Relaxed structures: MnGa2

The amount of Mo in MnGa2 was varied, by putting it in place of one Mn atom in cells of 36, 24 and 12 atoms. In each cell the atoms and the lattice relaxed.

Mo substituting for Mn in MnGa2 (P4/mmm), 8.33% Mo, spin-polarized, relaxed in r2SCAN (VASP):
{"group": "I4/mmm", "cell": {"a": 8.676, "c": 15.848}, "sites": [["Ga", "16n", 0, 0.2507, 0.417], ["Ga", "16n", 0, 0.2526, 0.2514], ["Ga", "16n", 0, 0.2534, 0.0848], ["Mn", "2b", 0, 0, 0.5], ["Mn", "4c", 0, 0.5, 0], ["Mn", "4e", 0, 0, 0.1714], ["Mn", "4e", 0, 0, 0.3348], ["Mn", "8g", 0, 0.5, 0.1656], ["Mo", "2a", 0, 0, 0]]}

Mo substituting for Mn in MnGa2 (P4/mmm), 8.33% Mo, spin-polarized, relaxed in PBEsol (VASP):
{"group": "I4/mmm", "cell": {"a": 8.462, "c": 15.675}, "sites": [["Ga", "16n", 0, 0.2481, 0.2505], ["Ga", "16n", 0, 0.2503, 0.4162], ["Ga", "16n", 0, 0.2566, 0.0863], ["Mn", "2b", 0, 0, 0.5], ["Mn", "4c", 0, 0.5, 0], ["Mn", "4e", 0, 0, 0.166], ["Mn", "4e", 0, 0, 0.3344], ["Mn", "8g", 0, 0.5, 0.1687], ["Mo", "2a", 0, 0, 0]]}

Mo substituting for Mn in MnGa2 (P4/mmm), 12.5% Mo, spin-polarized, relaxed in r2SCAN (VASP):
{"group": "I4/mmm", "cell": {"a": 8.702, "c": 10.602}, "sites": [["Ga", "16n", 0, 0.2528, 0.3761], ["Ga", "16n", 0, 0.2538, 0.1266], ["Mn", "2b", 0, 0, 0.5], ["Mn", "4c", 0, 0.5, 0], ["Mn", "4d", 0, 0.5, 0.25], ["Mn", "4e", 0, 0, 0.2565], ["Mo", "2a", 0, 0, 0]]}

Mo substituting for Mn in MnGa2 (P4/mmm), 12.5% Mo, spin-polarized, relaxed in PBEsol (VASP):
{"group": "I4/mmm", "cell": {"a": 8.508, "c": 10.45}, "sites": [["Ga", "16n", 0, 0.2488, 0.3752], ["Ga", "16n", 0, 0.256, 0.1287], ["Mn", "2b", 0, 0, 0.5], ["Mn", "4c", 0, 0.5, 0], ["Mn", "4d", 0, 0.5, 0.25], ["Mn", "4e", 0, 0, 0.2494], ["Mo", "2a", 0, 0, 0]]}

Mo substituting for Mn in MnGa2 (P4/mmm), 25% Mo, spin-polarized, relaxed in r2SCAN (VASP):
{"group": "I4/mmm", "cell": {"a": 6.186, "c": 10.969}, "sites": [["Ga", "16m", 0.2471, 0.2471, 0.1275], ["Mn", "2b", 0, 0, 0.5], ["Mn", "4e", 0, 0, 0.2608], ["Mo", "2a", 0, 0, 0]]}

Mo substituting for Mn in MnGa2 (P4/mmm), 25% Mo, spin-polarized, relaxed in PBEsol (VASP):
{"group": "I4/mmm", "cell": {"a": 6.063, "c": 10.501}, "sites": [["Ga", "16m", 0.2424, 0.2424, 0.3721], ["Mn", "2b", 0, 0, 0.5], ["Mn", "4e", 0, 0, 0.245], ["Mo", "2a", 0, 0, 0]]}
